Relaxed structures: Si2N2O

In Si2N2O, one Si atom in 16 was replaced by Co, Cu or Nb. All runs used one cell of 40 atoms, in which the atoms and the lattice relaxed.

Si2N2O (Cmc21), relaxed in r2SCAN+rVV10:
{"group": "Cmc2_1", "cell": {"a": 8.869, "b": 5.482, "c": 4.845}, "sites": [["N", "8b", 0.2162, 0.1248, 0.8463], ["O", "4a", 0, 0.2166, 0.4456], ["Si", "8b", 0.1762, 0.1518, 0.5004]]}

Si2N2O (Cmc21), relaxed in HISS:
{"group": "Cmc2_1", "cell": {"a": 8.853, "b": 5.484, "c": 4.838}, "sites": [["N", "8b", 0.2207, 0.1231, 0.8432], ["O", "4a", 0, 0.2041, 0.4531], ["Si", "8b", 0.1775, 0.1498, 0.4997]]}

Co substituting for Si in Si2N2O (Cmc21), 1 in 16, spin-polarized, relaxed in HSE06:
40
Lattice="-0.0019 5.5283 4.8889 -0.0021 -5.5158 4.8747 8.9441 0.0001 -0.0036" pbc="T T T"
N 1.995 -0.75 0.79
N 6.936 -0.673 0.773
Si 7.358 -0.817 2.437
Si 1.581 -0.843 2.454
Si 2.92 1.925 2.476
Si 6.046 1.94 2.463
O 8.941 -1.123 2.646
O 4.483 1.629 2.783
N 2.487 -2.109 3.203
N 6.465 -2.079 3.209
N 1.983 0.666 3.201
N 6.977 0.688 3.207
N 2.485 3.433 3.212
N 6.452 3.446 3.216
Co 1.578 -4.66 4.855
Si 7.286 -4.667 4.896
Si 2.92 -1.912 4.863
Si 6.047 -1.907 4.875
Si 1.582 0.812 4.872
Si 7.366 0.832 4.882
Si 2.9 3.562 4.872
Si 6.06 3.59 4.888
O 4.48 -1.511 5.04
O 0.007 1.133 5.104
O 4.473 3.876 5.1
O 8.814 -4.274 5.196
N 6.326 -3.431 5.645
N 1.941 -0.711 5.612
N 6.977 -0.673 5.65
N 2.519 2.054 5.621
N 2.63 -3.394 5.681
N 6.464 2.09 5.653
Si 1.568 -0.864 7.285
Si 7.35 -0.813 7.328
Si 2.911 1.945 7.291
Si 6.071 1.95 7.325
O 8.934 -1.116 7.54
O 4.484 1.662 7.54
N 2.004 0.655 7.989
N 6.947 0.684 8.097

Co substituting for Si in Si2N2O (Cmc21), 1 in 16, spin-polarized, relaxed in PBEsol:
40
Lattice="-0.0012 5.5404 4.9006 0.0014 -5.5267 4.885 8.9754 -0.0022 0.0003" pbc="T T T"
N 2.006 -0.752 0.795
N 6.972 -0.675 0.77
Si 7.39 -0.819 2.441
Si 1.59 -0.845 2.458
Si 2.934 1.924 2.486
Si 6.065 1.942 2.469
O 0.001 -1.142 2.663
O 4.501 1.608 2.808
N 2.506 -2.114 3.207
N 6.481 -2.079 3.212
N 1.983 0.669 3.21
N 7.015 0.694 3.211
N 2.5 3.441 3.219
N 6.461 3.457 3.219
Co 1.583 -4.673 4.861
Si 7.32 -4.672 4.904
Si 2.931 -1.92 4.876
Si 6.066 -1.908 4.885
Si 1.586 0.813 4.888
Si 7.397 0.838 4.893
Si 2.913 3.571 4.886
Si 6.079 3.601 4.899
O 4.495 -1.496 5.067
O 0.008 1.158 5.133
O 4.489 3.905 5.128
O 8.851 -4.256 5.218
N 1.933 -0.723 5.62
N 2.545 2.051 5.629
N 2.655 -3.411 5.694
N 6.341 -3.441 5.653
N 7.012 -0.676 5.658
N 6.478 2.093 5.661
Si 1.57 -0.866 7.305
Si 7.382 -0.817 7.343
Si 2.924 1.94 7.311
Si 6.092 1.954 7.342
O 8.965 -1.147 7.577
O 4.503 1.649 7.579
N 2.002 0.657 7.994
N 6.986 0.69 8.11

Co substituting for Si in Si2N2O (Cmc21), 1 in 16, spin-polarized, relaxed in r2SCAN:
40
Lattice="-0.0027 5.5251 4.8901 -0.0013 -5.5114 4.8745 8.9407 -0.0012 -0.0036" pbc="T T T"
N 1.988 -0.76 0.791
N 6.945 -0.674 0.768
Si 7.358 -0.816 2.436
Si 1.581 -0.846 2.453
Si 2.921 1.919 2.478
Si 6.042 1.939 2.463
O 8.938 -1.137 2.655
O 4.483 1.61 2.797
N 2.495 -2.109 3.2
N 6.453 -2.071 3.205
N 1.973 0.667 3.199
N 6.986 0.693 3.204
N 2.491 3.431 3.209
N 6.436 3.449 3.212
Co 1.574 -4.659 4.852
Si 7.283 -4.659 4.893
Si 2.919 -1.913 4.863
Si 6.042 -1.901 4.874
Si 1.58 0.81 4.873
Si 7.366 0.835 4.882
Si 2.899 3.559 4.872
Si 6.055 3.591 4.888
O 4.477 -1.492 5.049
O 0.008 1.149 5.115
O 4.47 3.89 5.109
O 8.808 -4.244 5.204
N 6.311 -3.431 5.641
N 1.925 -0.721 5.607
N 6.985 -0.675 5.646
N 2.534 2.044 5.615
N 6.453 2.087 5.649
N 2.647 -3.398 5.682
Si 1.564 -0.864 7.286
Si 7.349 -0.812 7.328
Si 2.911 1.937 7.291
Si 6.068 1.95 7.325
O 8.929 -1.131 7.557
O 4.484 1.648 7.552
N 1.993 0.656 7.974
N 6.955 0.69 8.093

Co substituting for Si in Si2N2O (Cmc21), 1 in 16, spin-polarized, relaxed in r2SCAN+rVV10:
40
Lattice="-0.0027 5.5081 4.8796 -0.002 -5.493 4.8625 8.9234 -0.0006 -0.0043" pbc="T T T"
N 1.963 -0.764 0.78
N 6.947 -0.672 0.76
Si 1.573 -0.85 2.444
Si 7.347 -0.816 2.429
Si 2.921 1.906 2.47
Si 6.025 1.929 2.456
O 8.92 -1.161 2.664
O 4.475 1.577 2.805
N 2.506 -2.099 3.185
N 6.422 -2.059 3.192
N 1.954 0.666 3.185
N 6.99 0.697 3.19
N 2.502 3.422 3.195
N 6.406 3.444 3.198
Co 1.565 -4.64 4.837
Si 2.918 -1.902 4.85
Si 7.274 -4.635 4.88
Si 6.024 -1.887 4.862
Si 1.573 0.811 4.86
Si 7.357 0.84 4.869
Si 2.897 3.552 4.858
Si 6.038 3.588 4.875
O 4.467 -1.455 5.05
O 0.009 1.175 5.118
O 4.46 3.907 5.113
O 8.791 -4.204 5.203
N 6.282 -3.42 5.622
N 1.902 -0.725 5.587
N 6.988 -0.673 5.628
N 2.547 2.032 5.595
N 6.425 2.081 5.631
N 2.661 -3.393 5.66
Si 1.555 -0.867 7.268
Si 7.339 -0.811 7.311
Si 2.91 1.925 7.273
Si 6.051 1.942 7.307
O 4.476 1.615 7.549
O 8.911 -1.147 7.563
N 1.973 0.658 7.949
N 6.958 0.695 8.07

Co substituting for Si in Si2N2O (Cmc21), 1 in 16, spin-polarized, relaxed in HISS:
40
Lattice="-0.0073 5.5084 4.874 0.0036 -5.4966 4.8606 8.93 -0.0089 -0.0033" pbc="T T T"
N 1.982 -0.778 0.792
N 6.897 -0.68 0.785
Si 1.583 -0.846 2.422
Si 7.35 -0.82 2.435
Si 2.934 1.915 2.466
Si 6.039 1.928 2.466
O 8.927 -1.105 2.651
O 4.485 1.642 2.809
N 2.465 -2.123 3.195
N 6.47 -2.084 3.207
N 1.994 0.658 3.184
N 6.962 0.676 3.204
N 2.472 3.421 3.199
N 6.464 3.421 3.216
Si 2.928 -1.916 4.844
Si 1.583 0.795 4.84
Si 7.24 -4.663 4.889
Co 1.55 -4.6 4.92
Si 6.037 -1.905 4.862
Si 7.357 0.816 4.869
Si 2.865 3.557 4.866
Si 6.043 3.561 4.877
O 4.479 -1.487 4.984
O 0.012 1.104 5.079
O 4.455 3.811 5.059
O 8.758 -4.28 5.155
N 6.295 -3.424 5.637
N 1.94 -0.721 5.583
N 6.964 -0.68 5.64
N 2.507 2.03 5.599
N 6.468 2.072 5.642
N 2.677 -3.371 5.674
Si 1.564 -0.902 7.235
Si 2.936 1.97 7.239
Si 7.326 -0.808 7.312
Si 6.073 1.94 7.305
O 8.924 -1.035 7.519
O 4.482 1.662 7.507
N 2.071 0.624 7.968
N 6.899 0.667 8.082

Nb substituting for Si in Si2N2O (Cmc21), 1 in 16, spin-polarized, relaxed in HSE06:
40
Lattice="-0.0028 5.5518 4.9185 0.0101 -5.5073 4.8681 9.0135 -0.0107 0.0069" pbc="T T T"
N 2.062 -0.796 0.827
N 6.99 -0.682 0.778
Si 7.434 -0.829 2.446
Si 1.617 -0.881 2.473
Si 6.079 1.934 2.506
O 0.01 -1.103 2.637
Si 2.993 1.944 2.552
O 4.539 1.631 2.928
N 2.485 -2.162 3.248
N 6.547 -2.1 3.216
N 2.009 0.66 3.199
N 7.048 0.68 3.214
N 6.531 3.434 3.24
N 2.507 3.44 3.257
Nb 1.507 -4.567 4.923
Si 7.211 -4.65 4.886
Si 3.008 -1.884 4.88
Si 6.092 -1.887 4.876
Si 1.609 0.812 4.885
Si 7.451 0.827 4.894
Si 2.95 3.566 4.913
Si 6.125 3.586 4.91
O 4.548 -1.39 4.97
O 8.71 -4.085 5.1
O 0.026 1.13 5.098
O 4.538 3.864 5.11
N 1.967 -0.722 5.611
N 2.561 2.047 5.629
N 6.252 -3.432 5.66
N 2.813 -3.343 5.749
N 7.064 -0.685 5.662
N 6.551 2.091 5.673
Si 1.606 -0.855 7.294
Si 7.428 -0.809 7.347
Si 2.93 1.935 7.308
Si 6.113 1.966 7.337
O 4.522 1.721 7.541
O 0.008 -1.071 7.569
N 2.018 0.657 7.964
N 6.939 0.671 8.116

Nb substituting for Si in Si2N2O (Cmc21), 1 in 16, spin-polarized, relaxed in PBEsol:
40
Lattice="-0.003 5.5652 4.9269 0.0123 -5.5166 4.872 9.0426 -0.0126 0.0087" pbc="T T T"
N 2.058 -0.796 0.815
N 7.029 -0.685 0.772
Si 7.461 -0.833 2.448
Si 1.616 -0.88 2.47
Si 6.095 1.934 2.509
Si 3.008 1.942 2.556
O 0.01 -1.127 2.658
O 4.555 1.611 2.952
N 2.5 -2.161 3.244
N 6.556 -2.102 3.213
N 2.008 0.663 3.201
N 7.083 0.685 3.213
N 6.538 3.444 3.239
N 2.527 3.448 3.257
Si 7.246 -4.653 4.888
Nb 1.517 -4.565 4.928
Si 3.02 -1.885 4.882
Si 6.108 -1.887 4.88
Si 1.612 0.814 4.893
Si 7.479 0.832 4.9
Si 2.964 3.576 4.919
Si 6.144 3.599 4.917
O 4.562 -1.366 4.986
O 8.747 -4.066 5.11
O 0.027 1.156 5.121
O 4.554 3.896 5.138
N 1.961 -0.731 5.613
N 2.581 2.047 5.634
N 2.842 -3.355 5.75
N 6.264 -3.44 5.66
N 7.098 -0.689 5.664
N 6.562 2.094 5.676
Si 1.607 -0.862 7.305
Si 2.94 1.938 7.321
Si 6.129 1.969 7.346
Si 7.456 -0.811 7.355
O 9.05 -1.104 7.607
O 4.535 1.703 7.573
N 2.011 0.659 7.974
N 6.975 0.678 8.122

Nb substituting for Si in Si2N2O (Cmc21), 1 in 16, spin-polarized, relaxed in r2SCAN:
40
Lattice="-0.0051 5.5487 4.9163 0.0133 -5.5024 4.8639 9.0123 -0.0152 0.0078" pbc="T T T"
N 2.052 -0.809 0.821
N 7.006 -0.684 0.772
Si 7.436 -0.832 2.444
Si 1.614 -0.885 2.469
Si 2.997 1.937 2.549
Si 6.074 1.928 2.504
O 0.01 -1.119 2.65
O 4.538 1.61 2.941
N 2.496 -2.158 3.241
N 6.534 -2.096 3.209
N 2 0.66 3.192
N 7.059 0.682 3.208
N 6.516 3.433 3.234
N 2.517 3.437 3.251
Nb 1.5 -4.56 4.925
Si 7.213 -4.642 4.88
Si 3.011 -1.883 4.876
Si 6.088 -1.885 4.872
Si 1.608 0.809 4.881
Si 7.454 0.826 4.891
Si 2.953 3.561 4.909
Si 6.125 3.585 4.907
O 4.547 -1.369 4.975
O 8.701 -4.042 5.094
O 0.028 1.145 5.104
O 4.539 3.874 5.12
N 1.956 -0.731 5.604
N 2.574 2.036 5.622
N 6.236 -3.434 5.652
N 2.835 -3.346 5.741
N 7.075 -0.691 5.654
N 6.542 2.085 5.666
Si 1.604 -0.859 7.291
Si 7.429 -0.811 7.342
Si 2.932 1.929 7.304
Si 6.11 1.962 7.331
O 4.521 1.702 7.548
O 0.008 -1.079 7.582
N 2.008 0.656 7.955
N 6.947 0.673 8.107

Nb substituting for Si in Si2N2O (Cmc21), 1 in 16, spin-polarized, relaxed in r2SCAN+rVV10:
40
Lattice="-0.0064 5.5285 4.9034 0.0154 -5.4813 4.85 8.9975 -0.0179 0.0086" pbc="T T T"
N 2.028 -0.811 0.809
N 7.016 -0.683 0.763
Si 7.43 -0.836 2.438
Si 1.607 -0.889 2.459
Si 2.999 1.921 2.539
Si 6.057 1.913 2.497
O 0.01 -1.146 2.662
O 4.531 1.573 2.949
N 2.512 -2.148 3.225
N 6.505 -2.086 3.194
N 1.981 0.66 3.174
N 7.064 0.683 3.193
N 2.53 3.426 3.235
N 6.486 3.422 3.22
Si 7.208 -4.616 4.866
Nb 1.486 -4.534 4.915
Si 3.014 -1.872 4.862
Si 6.072 -1.872 4.859
Si 1.603 0.809 4.866
Si 7.448 0.827 4.877
Si 2.952 3.552 4.894
Si 6.111 3.578 4.894
O 4.541 -1.333 4.977
O 8.683 -3.985 5.088
O 0.03 1.167 5.104
O 4.531 3.887 5.125
N 6.207 -3.426 5.631
N 1.938 -0.735 5.583
N 7.08 -0.693 5.634
N 2.588 2.022 5.601
N 6.519 2.074 5.645
N 2.853 -3.343 5.716
Si 1.597 -0.863 7.271
Si 7.423 -0.815 7.321
Si 2.932 1.914 7.285
Si 6.095 1.947 7.31
O 4.514 1.659 7.542
O 9.006 -1.122 7.586
N 1.984 0.658 7.931
N 6.955 0.674 8.081

Nb substituting for Si in Si2N2O (Cmc21), 1 in 16, spin-polarized, relaxed in HISS:
40
Lattice="-0.0009 5.5295 4.8979 0.009 -5.4851 4.8478 8.9797 -0.0083 0.0077" pbc="T T T"
N 2.06 -0.794 0.83
N 6.954 -0.679 0.779
Si 7.403 -0.823 2.437
Si 1.614 -0.877 2.466
Si 2.982 1.939 2.542
Si 6.06 1.929 2.498
O 0.011 -1.083 2.618
O 4.523 1.641 2.912
N 2.469 -2.154 3.24
N 6.531 -2.093 3.206
N 2.008 0.657 3.188
N 7.016 0.677 3.204
N 2.492 3.426 3.246
N 6.516 3.419 3.23
Si 7.172 -4.635 4.866
Nb 1.501 -4.548 4.905
Si 2.996 -1.875 4.862
Si 6.074 -1.88 4.857
O 4.533 -1.396 4.941
Si 1.606 0.809 4.865
Si 7.422 0.823 4.875
Si 2.936 3.552 4.892
Si 6.105 3.569 4.89
O 8.669 -4.087 5.069
O 0.026 1.112 5.068
O 4.522 3.834 5.078
N 6.234 -3.416 5.64
N 1.968 -0.715 5.591
N 7.035 -0.681 5.642
N 2.545 2.042 5.609
N 2.799 -3.324 5.729
N 6.533 2.083 5.652
Si 1.605 -0.847 7.265
Si 7.398 -0.802 7.318
Si 2.919 1.93 7.276
Si 6.094 1.962 7.307
O 0.01 -1.044 7.534
O 4.507 1.737 7.5
N 2.024 0.654 7.932
N 6.901 0.667 8.085
